Relaxed structures: SrCaSn2O6

In SrCaSn2O6, one Sn atom in 8 was replaced by V or Ge. All runs used one cell of 40 atoms, in which the atoms and the lattice relaxed.

SrCaSn2O6 (Pmn21), relaxed in HSE06:
{"group": "Pmn2_1", "cell": {"a": 7.978, "b": 5.71, "c": 5.612}, "sites": [["Ca", "2a", 0, 0.6986, 0.5226], ["O", "2a", 0, 0.2822, 0.4335], ["O", "2a", 0, 0.7723, 0.1064], ["O", "4b", 0.2013, 0.953, 0.7092], ["O", "4b", 0.2068, 0.4674, 0.7928], ["Sn", "4b", 0.2493, 0.7524, 0.0087], ["Sr", "2a", 0, 0.2177, 0.0011]]}

V substituting for Sn in SrCaSn2O6 (Pmn21), 1 in 8, spin-polarized, relaxed in HSE06:
40
Lattice="0.0043 5.6499 -5.573 0.0001 -5.6763 -5.5999 -7.9457 -0.0161 -5.5833" pbc="T T T"
O -7.921 -1.657 -14.328
Sn -5.953 -1.437 -13.921
Ca -7.926 1.66 -13.913
O -6.359 0.202 -12.783
O -6.318 2.96 -12.35
O -6.211 -2.802 -12.31
O -3.973 1.595 -11.56
Sr -7.922 4.452 -11.175
V -5.953 -4.27 -11.12
Sr -7.898 -1.332 -11.147
Sn -5.962 1.373 -11.12
Sn -1.983 1.383 -11.121
Ca -3.967 -1.781 -11.041
O -7.899 -4.338 -10.681
O -7.933 1.232 -10.538
O -5.547 -0.284 -9.998
O -2.338 -0.3 -10.015
O -5.686 -3.038 -9.623
O -5.576 2.682 -9.569
O -2.327 -3.05 -9.532
O -2.294 2.591 -9.494
Sr -4.014 -4.419 -8.422
Sn -5.954 -1.414 -8.334
Sn -1.978 -1.424 -8.336
Sr -3.995 1.231 -8.294
Sn -2 4.241 -8.315
Ca -7.919 1.634 -8.182
O -3.969 -1.344 -7.813
O -3.993 4.359 -7.787
O -1.602 0.262 -7.219
O -6.292 0.236 -7.147
O -1.631 -2.643 -6.739
O -1.694 3.025 -6.698
O -4.019 1.521 -5.867
Ca -4.002 -1.669 -5.491
Sn -1.97 1.377 -5.521
O -2.395 -0.301 -4.423
O -5.666 -0.129 -4.446
O -0.006 -1.575 -3.145
O -1.617 0.269 -1.631

V substituting for Sn in SrCaSn2O6 (Pmn21), 1 in 8, spin-polarized, relaxed in PBEsol:
40
Lattice="0.0061 5.6656 -5.5711 -0.0008 -5.6885 -5.5944 -7.9433 -0.0163 -5.579" pbc="T T T"
O -7.919 -1.684 -14.355
Sn -5.951 -1.435 -13.913
Ca -7.927 1.688 -13.897
O -6.383 0.225 -12.795
O -6.223 -2.796 -12.293
O -6.347 2.981 -12.329
O -3.972 1.631 -11.591
Sr -7.919 4.496 -11.177
V -5.954 -4.275 -11.111
Sr -7.886 -1.316 -11.145
Sn -5.959 1.377 -11.112
Sn -1.985 1.391 -11.114
Ca -3.963 -1.809 -11.025
O -7.89 -4.346 -10.642
O -7.928 1.208 -10.487
O -5.517 -0.303 -10.012
O -2.36 -0.312 -10.026
O -5.663 -3.05 -9.614
O -2.361 -3.059 -9.517
O -2.323 2.59 -9.476
O -5.541 2.676 -9.549
Sr -4.022 -4.453 -8.433
Sn -5.951 -1.415 -8.326
Sn -1.976 -1.425 -8.33
Sr -3.993 1.215 -8.284
Sn -2 4.254 -8.31
Ca -7.908 1.658 -8.16
O -3.966 -1.326 -7.767
O -3.991 4.387 -7.742
O -1.574 0.28 -7.231
O -6.312 0.252 -7.146
O -1.59 -2.645 -6.728
O -1.666 3.043 -6.681
O -4.02 1.532 -5.88
Ca -4.011 -1.689 -5.473
Sn -1.964 1.38 -5.515
O -5.65 -0.147 -4.459
O -2.423 -0.315 -4.436
O -0.006 -1.601 -3.17
O -1.592 0.283 -1.647

V substituting for Sn in SrCaSn2O6 (Pmn21), 1 in 8, spin-polarized, relaxed in r2SCAN:
40
Lattice="0.0052 5.6599 -5.5832 -0.0012 -5.6862 -5.6101 -7.9587 -0.0176 -5.5939" pbc="T T T"
O -7.935 -1.66 -14.355
Sn -5.963 -1.438 -13.948
Ca -7.941 1.666 -13.937
O -6.372 0.208 -12.812
O -6.328 2.965 -12.373
O -6.22 -2.802 -12.336
O -3.98 1.6 -11.581
Sr -7.912 -1.336 -11.168
Sr -7.934 4.458 -11.195
V -5.965 -4.279 -11.141
Ca -3.973 -1.79 -11.06
Sn -5.972 1.374 -11.141
Sn -1.988 1.385 -11.141
O -7.915 -4.342 -10.694
O -7.945 1.233 -10.552
O -5.552 -0.29 -10.023
O -2.349 -0.304 -10.036
O -5.695 -3.041 -9.639
O -5.587 2.683 -9.585
O -2.328 -3.055 -9.55
O -2.299 2.597 -9.512
Sr -4.022 -4.428 -8.439
Sn -1.982 -1.426 -8.351
Sn -5.964 -1.417 -8.35
Sr -4.001 1.233 -8.308
Sn -2.003 4.249 -8.331
Ca -7.932 1.641 -8.197
O -3.976 -1.349 -7.822
O -3.998 4.361 -7.794
O -6.308 0.237 -7.164
O -1.599 0.264 -7.235
O -1.635 -2.65 -6.752
O -1.694 3.029 -6.711
O -4.02 1.521 -5.876
Ca -4.009 -1.677 -5.5
Sn -1.971 1.378 -5.531
O -5.671 -0.142 -4.455
O -2.402 -0.305 -4.435
O -0.007 -1.577 -3.15
O -1.619 0.272 -1.638

Ge substituting for Sn in SrCaSn2O6 (Pmn21), 1 in 8, relaxed in HSE06:
40
Lattice="-0.0033 5.6682 -5.583 0.0062 -5.6655 -5.5802 -7.9269 0.008 -5.5795" pbc="T T T"
O -7.911 -1.615 -14.318
Sn -5.941 -1.391 -13.907
Ca -7.904 1.704 -13.905
O -6.355 0.244 -12.76
O -6.301 3.001 -12.353
O -6.217 -2.729 -12.294
O -3.965 1.625 -11.55
Sr -7.9 4.483 -11.166
Ge -5.938 -4.249 -11.116
Sr -7.884 -1.29 -11.131
Sn -5.952 1.411 -11.11
Sn -1.973 1.416 -11.127
Ca -3.987 -1.753 -11.042
O -7.823 -4.314 -10.673
O -7.923 1.287 -10.53
O -2.324 -0.264 -10.013
O -5.535 -0.243 -9.965
O -5.683 -3.044 -9.62
O -5.566 2.707 -9.563
O -2.358 -3.017 -9.532
O -2.249 2.614 -9.496
O -7.918 -1.548 -8.701
Sr -4.015 -4.41 -8.408
Sn -5.933 -1.392 -8.32
Sn -1.977 -1.404 -8.333
Sr -3.974 1.269 -8.308
Sn -1.995 4.271 -8.316
Ca -7.881 1.688 -8.171
O -3.964 -1.313 -7.803
O -3.98 4.387 -7.794
O -1.611 0.284 -7.213
O -6.264 0.293 -7.1
O -1.628 -2.63 -6.734
O -1.706 3.038 -6.702
O -4.063 1.54 -5.878
Ca -4.007 -1.643 -5.477
Sn -1.981 1.394 -5.518
O -2.384 -0.288 -4.422
O -5.628 -0.154 -4.44
O -1.591 0.279 -1.632

Ge substituting for Sn in SrCaSn2O6 (Pmn21), 1 in 8, relaxed in PBEsol:
40
Lattice="-0.0019 5.6759 -5.5872 0.0058 -5.6726 -5.5838 -7.9279 0.007 -5.5827" pbc="T T T"
O -7.913 -1.64 -14.362
Sn -5.94 -1.393 -13.915
Ca -7.907 1.729 -13.901
O -6.381 0.26 -12.786
O -6.333 3.012 -12.351
O -6.244 -2.722 -12.29
O -3.965 1.647 -11.591
Sr -7.898 4.512 -11.181
Ge -5.94 -4.253 -11.12
Sr -7.885 -1.271 -11.144
Sn -5.954 1.411 -11.116
Sn -1.971 1.418 -11.135
Ca -3.99 -1.772 -11.039
O -7.827 -4.329 -10.64
O -7.923 1.266 -10.497
O -5.51 -0.258 -9.988
O -2.349 -0.278 -10.037
O -5.66 -3.057 -9.609
O -5.532 2.7 -9.561
O -2.39 -3.024 -9.534
O -2.282 2.612 -9.494
O -7.921 -1.568 -8.736
Sr -4.016 -4.436 -8.421
Sn -5.933 -1.393 -8.323
Sn -1.977 -1.405 -8.339
Sr -3.972 1.248 -8.319
Sn -1.996 4.278 -8.32
Ca -7.88 1.707 -8.169
O -3.962 -1.299 -7.769
O -3.978 4.41 -7.757
O -1.586 0.299 -7.236
O -6.285 0.312 -7.122
O -1.597 -2.627 -6.734
O -1.671 3.047 -6.7
O -4.06 1.556 -5.909
Ca -4.003 -1.669 -5.468
Sn -1.978 1.395 -5.522
O -5.605 -0.175 -4.46
O -2.407 -0.301 -4.438
O -1.567 0.292 -1.647
